Computed properties of VMnRu2 (P4/mmm)

VMnRu2 was built from NbMnRu2 (P4/mmm) by replacing Nb by V.

We optimised the atoms and lattice with plane-wave r2SCAN in our DFT code, keeping the symmetry. We then ran optB88-vdW+SOC (VASP) on the result. For comparison we relaxed it with the hybrid HSE06 (our DFT code) and PBEsol (our DFT code).

Computing times, on virtual CPUs of a shared Intel Xeon server
Method | k-points | One run
r2SCAN (our DFT code) | 8×8×11 | 2 min on 1 CPU
PBEsol (our DFT code) | 8×8×11 | 58 s on 1 CPU
optB88-vdW+SOC (VASP) | 8×8×11 | not given
r2SCAN-L (VASP) | 8×8×11 | not given
r2SCAN (our DFT code, second run) | 8×8×11 | 75 s on 1 CPU
HSE06 (our DFT code) | 7×7×9 | 1.7 min on 4 CPUs
RPA@PBEsol (VASP) | n/a | not given
PBEsol+DMFT (w2dynamics) | 20×14×14 | not given
One run is the wall time to compute the 4-atom cell from scratch, at fixed geometry with those k-points, plus any analysis of its bands, orbitals and charges, which differs between methods. The RPA's time for a cell covers about twenty starts of its program, on the primitive cell and several k-meshes, which count as one run. DMFT's k-points and times are for primitive cells, which can have fewer atoms, and one run covers its bands and all the iterations of its loop.

r2SCAN tends to overstate a metal's moments. The formation energy's elemental references include antiferromagnetic fcc Mn. The Fermi velocity is from interpolated bands, which at times puts it 10 to 20% too low. HSE06 tends to make a metal's bands too wide and its moments too large, so a GGA is often nearer to measurement. The density of states is a broadened average over interpolated bands, and can be 20% or more from the value at the Fermi level itself. Bulk VMnRu2 was computed with parallel spins. At its relaxed geometry under PBEsol, the lower of two antiparallel starts ends within 15 meV per magnetic atom, so the true order is left open.

Property | r2SCAN | HSE06 | PBEsol | optB88-vdW+SOC
Formation energy (eV/atom) | −0.287 | −0.327 | −0.117 | n/a
Spin moment per atom (μB) | 0.97 | 1.03 | 0.88 | 0.89
Volume per atom (Å³) | 13.38 | 13.51 | 12.97 | n/a
Bulk modulus (GPa) | n/a | n/a | 258 | n/a
Density of states at E_F (states/eV per atom) | 0.52 | 0.33 | 0.66 | 0.73
Shear modulus (GPa) | n/a | n/a | 115 | n/a
Debye temperature from elasticity (K) | n/a | n/a | 483 | n/a
Highest phonon at Γ (cm⁻¹) | 283 | 294 | 278 | n/a
Mean Fermi velocity (10⁵ m/s) | 3.9 | n/a | 3.6 | n/a

It has no band gap in r2SCAN, and the states at the Fermi level are mainly Ru d and V d. It has none in HSE06 either. Dynamical mean-field theory (PBEsol+DMFT in w2dynamics; U = 6 eV and J = 0.76 eV on Mn d; U = 4.7 eV and J = 0.62 eV on Ru d; U = 4.9 eV and J = 0.64 eV on V d) describes the paramagnet at 600 K. Such results depend on U and J. The paramagnet is a bad metal, in which d electrons of Mn scatter too strongly to form quasiparticles, so it has no mass enhancement. It has unscreened d moments of up to 3.3 μB.

At 0 K, r2SCAN finds no imaginary vibration at the zone centre. The RPA's numerical error is about 5 meV per atom in a crystal with a clear gap and 15 in one without (40 in a magnetic metal), or at times three times that, so it doesn't resolve smaller differences. Its formation energies count from magnetic elements whose own energies can be 0.1 to 0.2 eV per atom off. In RPA@PBEsol (VASP), at the r2SCAN geometry and so with some strain energy, this crystal's formation energy from the elements is −0.220 eV/atom.

Tetragonal, P4/mmm (No. 123), with a = 4.196 Å, c = 3.040 Å
Mn 1c (1/2, 1/2, 0)
V 1a (0, 0, 0)
Ru 2e (0, 1/2, 1/2)